Relaxed structures: Hf8C5

In Hf8C5, a fraction x of the Hf atoms was replaced by Ti. Every composition used one cell of 13 atoms with 8 of these sites, and the atoms and the lattice relaxed.

Hf7TiC5 (Cm), relaxed in PBEsol (Quantum ESPRESSO):
{"group": "Cm", "cell": {"a": 11.065, "b": 6.485, "c": 6.489, "beta": 125.48}, "sites": [["C", "2a", 0.0003, 0, 0.4998], ["C", "2a", 0.006, 0, 0.0077], ["C", "2a", 0.4937, 0, 0.4963], ["C", "4b", 0.2498, 0.2468, 0.0034], ["Hf", "2a", 0.2475, 0, 0.7581], ["Hf", "2a", 0.2502, 0.5, 0.764], ["Hf", "2a", 0.2532, 0.5, 0.2433], ["Hf", "4b", 0.0022, 0.2434, 0.7474], ["Hf", "4b", 0.4977, 0.255, 0.2535], ["Ti", "2a", 0.2497, 0, 0.2223]]}

Hf4Ti4C5 (C2/m), relaxed in PBEsol (Quantum ESPRESSO):
{"group": "C2/m", "cell": {"a": 10.92, "b": 6.262, "c": 6.198, "beta": 124.3}, "sites": [["C", "2a", 0, 0, 0], ["C", "2c", 0, 0, 0.5], ["C", "2d", 0, 0.5, 0.5], ["C", "4e", 0.25, 0.25, 0], ["Hf", "4i", 0.2495, 0, 0.7491], ["Hf", "4i", 0.2497, 0, 0.2487], ["Ti", "8j", 0.0138, 0.239, 0.7537]]}

Hf2Ti6C5 (R-3m), relaxed in PBEsol (Quantum ESPRESSO):
{"group": "R-3m", "cell": {"a": 6.181, "c": 14.932}, "sites": [["C", "3a", 0, 0, 0], ["C", "3b", 0, 0, 0.5], ["C", "9d", 0, 0.5, 0.5], ["Hf", "6c", 0, 0, 0.2546], ["Ti", "18h", 0.0142, 0.5071, 0.7566]]}
